Relaxed structures: CeCrS3

Films of CeCrS3 with (010) faces were cut to different thicknesses. Each has the bulk's composition, and bare surfaces. The in-plane lattice was held at the bulk's, and all atoms relaxed.

CeCrS3 (Pnma), spin-polarized, relaxed in PBEsol (GPAW):
{"group": "Pnma", "cell": {"a": 7.619, "b": 3.711, "c": 12.698}, "sites": [["Ce", "4c", 0.0897, 0.25, 0.8273], ["Cr", "4c", 0.1641, 0.75, 0.5529], ["S", "4c", 0.0141, 0.75, 0.3923], ["S", "4c", 0.1601, 0.75, 0.9945], ["S", "4c", 0.19, 0.25, 0.2154]]}

The (010) surface of CeCrS3 (Pnma), 3.7 Å film, spin-polarized, relaxed in PBEsol (GPAW):
20
Lattice="12.6984 0 0 0 7.6192 0 0 0 14.854" pbc="T T F"
S 2.192 1.922 5.927
S 4.157 5.731 5.927
S 6.757 2.845 6.074
S 12.291 6.655 6.074
S 11.192 3.097 6.748
S 7.856 6.907 6.748
Ce 4.254 3.336 7.164
Ce 2.095 7.146 7.164
Cr 0.618 2.632 7.336
Cr 5.731 6.441 7.336
Cr 6.967 1.178 7.518
Cr 12.08 4.988 7.518
Ce 10.603 0.473 7.69
Ce 8.445 4.283 7.69
S 4.843 0.712 8.106
S 1.506 4.522 8.106
S 0.407 0.964 8.78
S 5.942 4.774 8.78
S 8.542 1.888 8.927
S 10.506 5.697 8.927

The (010) surface of CeCrS3 (Pnma), 5.6 Å film, spin-polarized, relaxed in PBEsol (GPAW):
30
Lattice="12.6984 0 0 0 7.6192 0 0 0 16.708" pbc="T T F"
S 11.044 2.821 5.585
S 8.004 6.63 5.585
S 6.338 2.7 6.427
S 0.011 6.509 6.427
Ce 10.386 0.297 6.466
Ce 8.662 4.107 6.466
S 2.495 1.942 6.579
S 3.855 5.752 6.579
Cr 0.38 2.753 6.768
Cr 5.969 6.563 6.768
S 5.117 0.374 8.354
S 12.386 1.289 8.354
Cr 6.903 1.693 8.354
S 9.163 2.019 8.354
Ce 4.154 3.626 8.354
S 1.233 4.184 8.354
S 6.662 5.098 8.354
Cr 12.145 5.503 8.354
S 9.884 5.828 8.354
Ce 2.195 7.436 8.354
Cr 0.38 2.753 9.94
Cr 5.969 6.563 9.94
S 2.495 1.942 10.129
S 3.855 5.752 10.129
Ce 10.386 0.297 10.242
Ce 8.662 4.107 10.242
S 6.338 2.7 10.281
S 0.011 6.509 10.281
S 11.044 2.821 11.123
S 8.004 6.63 11.123

The (010) surface of CeCrS3 (Pnma), 7.4 Å film, spin-polarized, relaxed in PBEsol (GPAW):
40
Lattice="12.6984 0 0 0 7.6192 0 0 0 18.5621" pbc="T T F"
S 2.5 1.628 6.213
S 3.85 5.438 6.213
S 11.153 3.269 6.289
S 7.894 7.079 6.289
S 6.607 2.59 6.441
S 12.441 6.4 6.441
Ce 10.412 0.539 6.914
Cr 0.555 2.542 6.893
Ce 8.636 4.348 6.914
Cr 5.794 6.351 6.893
Ce 4.227 3.202 7.785
Ce 2.123 7.012 7.785
Cr 7.109 1.178 8.263
Cr 11.939 4.988 8.263
S 4.981 0.235 8.351
S 1.368 4.045 8.351
S 12.604 1.193 8.577
S 6.444 5.003 8.577
S 9.133 2.228 8.713
S 9.914 6.038 8.713
S 2.784 1.582 9.849
S 3.565 5.391 9.849
S 6.255 2.616 9.985
S 0.095 6.426 9.985
S 11.33 3.574 10.211
S 7.717 7.384 10.211
Cr 0.76 2.631 10.299
Cr 5.59 6.441 10.299
Ce 10.576 0.607 10.777
Ce 8.472 4.417 10.777
Ce 4.062 3.271 11.648
Ce 2.287 7.081 11.648
Cr 6.904 1.268 11.669
Cr 12.144 5.078 11.669
S 0.257 1.219 12.121
S 6.092 5.029 12.121
S 4.804 0.54 12.273
S 8.849 2.181 12.35
S 1.545 4.35 12.273
S 10.199 5.991 12.35
